Relaxed structures: Hf2ZrCN2

A uniaxial stress strained Hf2ZrCN2 along [11-20]. Positive strain is tensile. The atoms and the rest of the lattice relaxed, so that the only stress is the imposed one.

Hf2ZrCN2 (P3m1), relaxed in optB86b-vdW (VASP):
{"group": "P3m1", "cell": {"a": 3.241, "c": 7.92}, "sites": [["C", "1a", 0, 0, 0.495], ["Hf", "1a", 0, 0, 0.9992], ["Hf", "1b", "1/3", "2/3", 0.3358], ["N", "1b", "1/3", "2/3", 0.845], ["N", "1c", "2/3", "1/3", 0.1604], ["Zr", "1c", "2/3", "1/3", 0.6646]]}

Hf2ZrCN2 (P3m1), relaxed in SCAN+rVV10 (VASP):
{"group": "P3m1", "cell": {"a": 3.23, "c": 7.898}, "sites": [["C", "1a", 0, 0, 0.4932], ["Hf", "1a", 0, 0, 0.9994], ["Hf", "1b", "1/3", "2/3", 0.3368], ["N", "1b", "1/3", "2/3", 0.8474], ["N", "1c", "2/3", "1/3", 0.1593], ["Zr", "1c", "2/3", "1/3", 0.664]]}

Hf2ZrCN2 (P3m1), relaxed in HSE12s (our DFT code):
{"group": "P3m1", "cell": {"a": 3.234, "c": 7.931}, "sites": [["C", "1a", 0, 0, 0.4965], ["Hf", "1a", 0, 0, 0.9993], ["Hf", "1b", "1/3", "2/3", 0.3364], ["N", "1b", "1/3", "2/3", 0.8435], ["N", "1c", "2/3", "1/3", 0.1602], ["Zr", "1c", "2/3", "1/3", 0.6642]]}

Hf2ZrCN2 (P3m1), relaxed in HSE06 (our DFT code):
{"group": "P3m1", "cell": {"a": 3.238, "c": 7.94}, "sites": [["C", "1a", 0, 0, 0.4963], ["Hf", "1a", 0, 0, 0.9993], ["Hf", "1b", "1/3", "2/3", 0.3364], ["N", "1b", "1/3", "2/3", 0.8434], ["N", "1c", "2/3", "1/3", 0.1603], ["Zr", "1c", "2/3", "1/3", 0.6641]]}

Hf2ZrCN2 (P3m1), relaxed in rev-vdW-DF2 (CP2K):
{"group": "P3m1", "cell": {"a": 3.236, "c": 7.908}, "sites": [["C", "1a", 0, 0, 0.4931], ["Hf", "1a", 0, 0, 0.9982], ["Hf", "1b", "1/3", "2/3", 0.3377], ["N", "1b", "1/3", "2/3", 0.8476], ["N", "1c", "2/3", "1/3", 0.1594], ["Zr", "1c", "2/3", "1/3", 0.664]]}

Hf2ZrCN2 (P3m1), -1.5% uniaxial strain along [11-20], relaxed in r2SCAN (our DFT code):
{"group": "Cm", "cell": {"a": 5.643, "b": 3.199, "c": 7.976, "beta": 90.12}, "sites": [["C", "2a", 0.0001, 0, 0.4945], ["Hf", "2a", 0.1676, 0.5, 0.3371], ["Hf", "2a", 0.4995, 0.5, 0.9991], ["N", "2a", 0.1667, 0.5, 0.8459], ["N", "2a", 0.3331, 0, 0.1596], ["Zr", "2a", 0.333, 0, 0.6638]]}

Hf2ZrCN2 (P3m1), -1.5% uniaxial strain along [11-20], relaxed in PBEsol (our DFT code):
{"group": "Cm", "cell": {"a": 5.607, "b": 3.18, "c": 7.919, "beta": 90.19}, "sites": [["C", "2a", 0.0001, 0, 0.4956], ["Hf", "2a", 0.1674, 0.5, 0.3357], ["Hf", "2a", 0.4997, 0.5, 0.9994], ["N", "2a", 0.1668, 0.5, 0.8435], ["N", "2a", 0.3331, 0, 0.161], ["Zr", "2a", 0.333, 0, 0.6649]]}

Hf2ZrCN2 (P3m1), -1.5% uniaxial strain along [11-20], relaxed in HSE12s (our DFT code):
{"group": "Cm", "cell": {"a": 5.618, "b": 3.186, "c": 7.958, "beta": 90.1}, "sites": [["C", "2a", 0.0001, 0, 0.4965], ["Hf", "2a", 0.1674, 0.5, 0.3363], ["Hf", "2a", 0.4997, 0.5, 0.9993], ["N", "2a", 0.1667, 0.5, 0.8433], ["N", "2a", 0.3331, 0, 0.1604], ["Zr", "2a", 0.3329, 0, 0.6642]]}

Hf2ZrCN2 (P3m1), -1.5% uniaxial strain along [11-20], relaxed in HSE06 (our DFT code):
{"group": "Cm", "cell": {"a": 5.624, "b": 3.19, "c": 7.968, "beta": 90.11}, "sites": [["C", "2a", 0.0001, 0, 0.4963], ["Hf", "2a", 0.1674, 0.5, 0.3364], ["Hf", "2a", 0.4997, 0.5, 0.9994], ["N", "2a", 0.1667, 0.5, 0.8432], ["N", "2a", 0.3331, 0, 0.1605], ["Zr", "2a", 0.3329, 0, 0.6641]]}

Hf2ZrCN2 (P3m1), +1.5% uniaxial strain along [11-20], relaxed in r2SCAN (our DFT code):
{"group": "Cm", "cell": {"a": 5.61, "b": 3.297, "c": 7.917, "beta": 90.09}, "sites": [["C", "2a", 0.0001, 0, 0.4945], ["Hf", "2a", 0.3343, 0, 0.3373], ["Hf", "2a", 0.4996, 0.5, 0.9989], ["N", "2a", 0.1664, 0.5, 0.1591], ["N", "2a", 0.3334, 0, 0.8464], ["Zr", "2a", 0.1662, 0.5, 0.6637]]}

Hf2ZrCN2 (P3m1), +1.5% uniaxial strain along [11-20], relaxed in PBEsol (our DFT code):
{"group": "Cm", "cell": {"a": 5.574, "b": 3.276, "c": 7.854, "beta": 90.15}, "sites": [["C", "2a", 0.0001, 0, 0.4956], ["Hf", "2a", 0.3341, 0, 0.3358], ["Hf", "2a", 0.4997, 0.5, 0.9993], ["N", "2a", 0.1664, 0.5, 0.1605], ["N", "2a", 0.3334, 0, 0.8439], ["Zr", "2a", 0.1663, 0.5, 0.6648]]}

Hf2ZrCN2 (P3m1), +1.5% uniaxial strain along [11-20], relaxed in HSE12s (our DFT code):
{"group": "Cm", "cell": {"a": 5.586, "b": 3.283, "c": 7.902, "beta": 90.06}, "sites": [["C", "2a", 0.0001, 0, 0.4964], ["Hf", "2a", 0.3341, 0, 0.3365], ["Hf", "2a", 0.4997, 0.5, 0.9992], ["N", "2a", 0.1665, 0.5, 0.1598], ["N", "2a", 0.3333, 0, 0.8439], ["Zr", "2a", 0.1662, 0.5, 0.6641]]}

Hf2ZrCN2 (P3m1), +1.5% uniaxial strain along [11-20], relaxed in HSE06 (our DFT code):
{"group": "Cm", "cell": {"a": 5.593, "b": 3.287, "c": 7.91, "beta": 90.06}, "sites": [["C", "2a", 0.0001, 0, 0.4962], ["Hf", "2a", 0.3341, 0, 0.3367], ["Hf", "2a", 0.4997, 0.5, 0.9992], ["N", "2a", 0.1665, 0.5, 0.1599], ["N", "2a", 0.3333, 0, 0.8439], ["Zr", "2a", 0.1662, 0.5, 0.664]]}

Hf2ZrCN2 (P3m1), +3% uniaxial strain along [11-20], relaxed in r2SCAN (our DFT code):
{"group": "Cm", "cell": {"a": 5.593, "b": 3.346, "c": 7.889, "beta": 90.15}, "sites": [["C", "2a", 0.0003, 0, 0.4945], ["Hf", "2a", 0.3353, 0, 0.3375], ["Hf", "2a", 0.4992, 0.5, 0.9989], ["N", "2a", 0.1662, 0.5, 0.1588], ["N", "2a", 0.3334, 0, 0.8467], ["Zr", "2a", 0.1658, 0.5, 0.6636]]}

Hf2ZrCN2 (P3m1), +3% uniaxial strain along [11-20], relaxed in PBEsol (our DFT code):
{"group": "Cm", "cell": {"a": 5.558, "b": 3.325, "c": 7.826, "beta": 90.27}, "sites": [["C", "2a", 0.0002, 0, 0.4955], ["Hf", "2a", 0.3349, 0, 0.336], ["Hf", "2a", 0.4995, 0.5, 0.9992], ["N", "2a", 0.1662, 0.5, 0.1603], ["N", "2a", 0.3334, 0, 0.8442], ["Zr", "2a", 0.1658, 0.5, 0.6648]]}

Hf2ZrCN2 (P3m1), +3% uniaxial strain along [11-20], relaxed in optB86b-vdW (VASP):
{"group": "Cm", "cell": {"a": 5.581, "b": 3.339, "c": 7.859, "beta": 90.27}, "sites": [["C", "2a", 0.0002, 0, 0.4949], ["Hf", "2a", 0.3349, 0, 0.3361], ["Hf", "2a", 0.4994, 0.5, 0.9991], ["N", "2a", 0.1663, 0.5, 0.1599], ["N", "2a", 0.3334, 0, 0.8455], ["Zr", "2a", 0.1658, 0.5, 0.6645]]}

Hf2ZrCN2 (P3m1), +3% uniaxial strain along [11-20], relaxed in SCAN+rVV10 (VASP):
{"group": "Cm", "cell": {"a": 5.56, "b": 3.327, "c": 7.84, "beta": 90.19}, "sites": [["C", "2a", 0.0004, 0, 0.4931], ["Hf", "2a", 0.3355, 0, 0.3371], ["Hf", "2a", 0.4989, 0.5, 0.9993], ["N", "2a", 0.1662, 0.5, 0.1587], ["N", "2a", 0.3331, 0, 0.8478], ["Zr", "2a", 0.1658, 0.5, 0.6639]]}

Hf2ZrCN2 (P3m1), +3% uniaxial strain along [11-20], relaxed in r2SCAN+SOC (our DFT code):
{"group": "Cm", "cell": {"a": 5.591, "b": 3.345, "c": 7.886, "beta": 90.14}, "sites": [["C", "2a", 0.0003, 0, 0.4943], ["Hf", "2a", 0.3353, 0, 0.3376], ["Hf", "2a", 0.4991, 0.5, 0.9989], ["N", "2a", 0.1661, 0.5, 0.1588], ["N", "2a", 0.3333, 0, 0.8468], ["Zr", "2a", 0.1658, 0.5, 0.6636]]}

Hf2ZrCN2 (P3m1), +3% uniaxial strain along [11-20], relaxed in HSE12s (our DFT code):
{"group": "Cm", "cell": {"a": 5.572, "b": 3.332, "c": 7.871, "beta": 90.07}, "sites": [["C", "2a", 0.0002, 0, 0.4962], ["Hf", "2a", 0.335, 0, 0.337], ["Hf", "2a", 0.4995, 0.5, 0.999], ["N", "2a", 0.1664, 0.5, 0.1592], ["N", "2a", 0.3333, 0, 0.8446], ["Zr", "2a", 0.1657, 0.5, 0.664]]}

Hf2ZrCN2 (P3m1), +3% uniaxial strain along [11-20], relaxed in HSE06 (our DFT code):
{"group": "Cm", "cell": {"a": 5.579, "b": 3.335, "c": 7.879, "beta": 90.08}, "sites": [["C", "2a", 0.0002, 0, 0.496], ["Hf", "2a", 0.335, 0, 0.3372], ["Hf", "2a", 0.4994, 0.5, 0.9989], ["N", "2a", 0.1664, 0.5, 0.1593], ["N", "2a", 0.3333, 0, 0.8447], ["Zr", "2a", 0.1657, 0.5, 0.6639]]}

Hf2ZrCN2 (P3m1), +3% uniaxial strain along [11-20], relaxed in rev-vdW-DF2 (CP2K):
{"group": "Cm", "cell": {"a": 5.573, "b": 3.333, "c": 7.847, "beta": 90.21}, "sites": [["C", "2a", 0.0004, 0, 0.4931], ["Hf", "2a", 0.3354, 0, 0.3383], ["Hf", "2a", 0.4987, 0.5, 0.9978], ["N", "2a", 0.1662, 0.5, 0.1589], ["N", "2a", 0.3332, 0, 0.848], ["Zr", "2a", 0.166, 0.5, 0.664]]}

Hf2ZrCN2 (P3m1), +3% uniaxial strain along [11-20], other dimensions held, relaxed in r2SCAN (our DFT code):
{"group": "Cm", "cell": {"a": 5.626, "b": 3.346, "c": 7.946, "beta": 90.0}, "sites": [["C", "2a", 0.0003, 0, 0.4943], ["Hf", "2a", 0.3353, 0, 0.338], ["Hf", "2a", 0.4992, 0.5, 0.9988], ["N", "2a", 0.1662, 0.5, 0.1586], ["N", "2a", 0.3334, 0, 0.8471], ["Zr", "2a", 0.1657, 0.5, 0.6633]]}

Hf2ZrCN2 (P3m1), +3% uniaxial strain along [11-20], other dimensions held, relaxed in PBEsol (our DFT code):
{"group": "Cm", "cell": {"a": 5.591, "b": 3.325, "c": 7.885, "beta": 90.0}, "sites": [["C", "2a", 0.0002, 0, 0.4954], ["Hf", "2a", 0.3351, 0, 0.3364], ["Hf", "2a", 0.4994, 0.5, 0.9991], ["N", "2a", 0.1662, 0.5, 0.16], ["N", "2a", 0.3335, 0, 0.8446], ["Zr", "2a", 0.1657, 0.5, 0.6645]]}

Hf2ZrCN2 (P3m1), +3% uniaxial strain along [11-20], other dimensions held, relaxed in HSE12s (our DFT code):
{"group": "Cm", "cell": {"a": 5.603, "b": 3.332, "c": 7.929, "beta": 90.0}, "sites": [["C", "2a", 0.0002, 0, 0.4961], ["Hf", "2a", 0.3349, 0, 0.3373], ["Hf", "2a", 0.4995, 0.5, 0.9989], ["N", "2a", 0.1665, 0.5, 0.1591], ["N", "2a", 0.3333, 0, 0.8449], ["Zr", "2a", 0.1657, 0.5, 0.6637]]}

Hf2ZrCN2 (P3m1), +3% uniaxial strain along [11-20], other dimensions held, relaxed in HSE06 (our DFT code):
{"group": "Cm", "cell": {"a": 5.609, "b": 3.335, "c": 7.939, "beta": 90.0}, "sites": [["C", "2a", 0.0002, 0, 0.4959], ["Hf", "2a", 0.3349, 0, 0.3375], ["Hf", "2a", 0.4994, 0.5, 0.9989], ["N", "2a", 0.1665, 0.5, 0.1591], ["N", "2a", 0.3332, 0, 0.845], ["Zr", "2a", 0.1657, 0.5, 0.6636]]}
